Relaxed structures: Y6AlTe2

One point defect at a time was put into Y6AlTe2: Te-on-Y antisite (11-fold site); Y interstitial; Te interstitial. The perfect cell has 27 atoms. Its lattice was held, and the atoms relaxed.

A neutral Te-on-Y antisite (11-fold site) in Y6AlTe2 (P-62m), 27-atom cell, relaxed in r2SCAN:
27
Lattice="-8.2975 0 4.2663 4.1488 -7.1859 4.2663 4.1488 7.1859 4.2663" pbc="T T T"
Al -0.646 0 0.415
Y 1.237 -1.786 2.032
Y 1.237 1.786 2.032
Y -2.86 0 2.469
Al -0.328 0 3.992
Y -1.638 -2.97 4.158
Y -1.638 2.97 4.158
Y 2.507 -4.293 4.254
Y 3.48 0 4.329
Y 2.507 4.293 4.254
Te -5.337 0 4.472
Y 1.059 -1.619 6.122
Y 1.059 1.619 6.122
Te 0.039 -4.492 6.287
Y -2.225 0 6.271
Te 0.039 4.492 6.287
Te 4.186 -2.44 6.36
Te 4.186 2.44 6.36
Te -3.885 -2.661 6.496
Te -3.885 2.661 6.496
Y -2.957 -5.565 6.74
Y -2.957 5.565 6.74
Y 3.297 0 8.283
Al 0.129 0 8.532
Y -1.463 -2.799 8.584
Y -1.463 2.799 8.584
Y -1.981 0 10.629

A neutral Te-on-Y antisite (11-fold site) in Y6AlTe2 (P-62m), 27-atom cell, relaxed in PBEsol:
27
Lattice="-8.2004 0 4.1677 4.1002 -7.1017 4.1677 4.1002 7.1017 4.1677" pbc="T T T"
Al -0.602 0 0.583
Y 1.27 -1.813 2.064
Y 1.27 1.813 2.064
Y -2.984 0 2.394
Al -0.423 0 3.758
Y -1.674 -2.944 4.003
Y -1.674 2.944 4.003
Y 2.49 -4.241 4.182
Y 3.561 0 4.217
Y 2.49 4.241 4.182
Te -5.249 0 4.45
Y 1.058 -1.594 5.868
Y 1.058 1.594 5.868
Te -0.003 -4.403 6.117
Y -2.243 0 6.062
Te -0.003 4.403 6.117
Te 4.153 -2.398 6.216
Te 4.153 2.398 6.216
Te -3.814 -2.647 6.36
Te -3.814 2.647 6.36
Y -2.886 -5.516 6.606
Y -2.886 5.516 6.606
Y 3.242 0 8.064
Al 0.092 0 8.293
Y -1.429 -2.756 8.407
Y -1.429 2.756 8.407
Y -1.923 0 10.486

A neutral Y interstitial in Y6AlTe2 (P-62m), 27-atom cell, relaxed in r2SCAN:
{"group": "R3", "cell": {"a": 14.372, "c": 12.799}, "sites": [["Al", "9b", 0.0003, 0.3417, 0.996], ["Te", "3a", 0, 0, 0.222], ["Te", "3a", 0, 0, 0.4977], ["Te", "3a", 0, 0, 0.7737], ["Te", "9b", 0.0051, 0.6672, 0.1595], ["Y", "3a", 0, 0, 0.9972], ["Y", "9b", 0.066, 0.8595, 0.6558], ["Y", "9b", 0.069, 0.8611, 0.3359], ["Y", "9b", 0.0842, 0.5739, 0.6531], ["Y", "9b", 0.1621, 0.4183, 0.1641], ["Y", "9b", 0.1706, 0.4252, 0.5027], ["Y", "9b", 0.1751, 0.4325, 0.8138]]}

A neutral Y interstitial in Y6AlTe2 (P-62m), 27-atom cell, relaxed in PBEsol:
{"group": "R3", "cell": {"a": 14.203, "c": 12.503}, "sites": [["Al", "9b", 0.0026, 0.3406, 0.6629], ["Te", "3a", 0, 0, 0.163], ["Te", "3a", 0, 0, 0.437], ["Te", "3a", 0, 0, 0.8899], ["Te", "9b", 0.0034, 0.6686, 0.8257], ["Y", "3a", 0, 0, 0.6627], ["Y", "9b", 0.0647, 0.858, 0.3195], ["Y", "9b", 0.0672, 0.8609, 0.0059], ["Y", "9b", 0.0895, 0.5763, 0.3198], ["Y", "9b", 0.1639, 0.4184, 0.833], ["Y", "9b", 0.1731, 0.4262, 0.1679], ["Y", "9b", 0.1773, 0.4337, 0.4812]]}

A neutral Te interstitial in Y6AlTe2 (P-62m), 27-atom cell, relaxed in r2SCAN:
28
Lattice="-8.2975 0 4.2663 4.1488 -7.1859 4.2663 4.1488 7.1859 4.2663" pbc="T T T"
Y 0.992 1.533 1.94
Y 0.885 -1.912 2.647
Y -2.128 -0.257 2.588
Y 2.525 4.331 3.973
Y 3.385 -0.034 4.164
Y -1.572 2.836 4.225
Y 2.396 -4.292 4.418
Al 0.104 0.242 4.41
Y -1.704 -3.136 4.634
Y -4.624 -0.028 4.58
Y 1.376 2.113 6.214
Te -0.079 4.777 6.24
Te 4.177 -2.456 6.34
Te 4.412 2.25 6.355
Te -4.001 2.377 6.391
Te 0.103 -4.961 6.519
Y 1.034 -1.746 6.476
Te -4.196 -2.557 6.55
Y -1.868 -0.103 6.615
Y -3.096 -5.642 6.818
Y 3.623 -0.003 8.441
Al 0.466 0.721 8.446
Te -3.004 5.871 8.385
Y -1.742 -3.196 8.486
Al 7.164 0.162 8.55
Y -1.598 3.066 8.451
Y 0.952 -1.776 9.843
Y -1.933 -0.125 10.084

A neutral Te interstitial in Y6AlTe2 (P-62m), 27-atom cell, relaxed in PBEsol:
28
Lattice="-8.2004 0 4.1677 4.1002 -7.1017 4.1677 4.1002 7.1017 4.1677" pbc="T T T"
Y 0.98 1.511 1.837
Y -1.989 -0.289 2.647
Y 0.866 -1.894 2.717
Y 2.483 4.238 3.826
Y 3.363 -0.004 4.097
Y -1.533 2.826 4.138
Y 2.376 -4.216 4.311
Y -4.602 -0.073 4.376
Al 0.273 0.397 4.403
Y -1.725 -3.193 4.594
Y 1.458 2.291 6.146
Te -0.108 4.812 6.132
Te 4.117 -2.408 6.187
Te 4.421 2.214 6.189
Te -3.96 2.316 6.209
Y 0.998 -1.795 6.321
Te 0.138 -4.959 6.37
Te -4.184 -2.494 6.398
Y -1.898 -0.143 6.382
Y -3.113 -5.61 6.635
Al 0.46 0.677 8.145
Y 3.612 0.004 8.246
Y -1.598 3.046 8.244
Y -1.739 -3.208 8.266
Al 6.951 0.163 8.323
Te -3.067 5.794 8.264
Y 0.954 -1.769 9.622
Y -1.908 -0.154 9.767
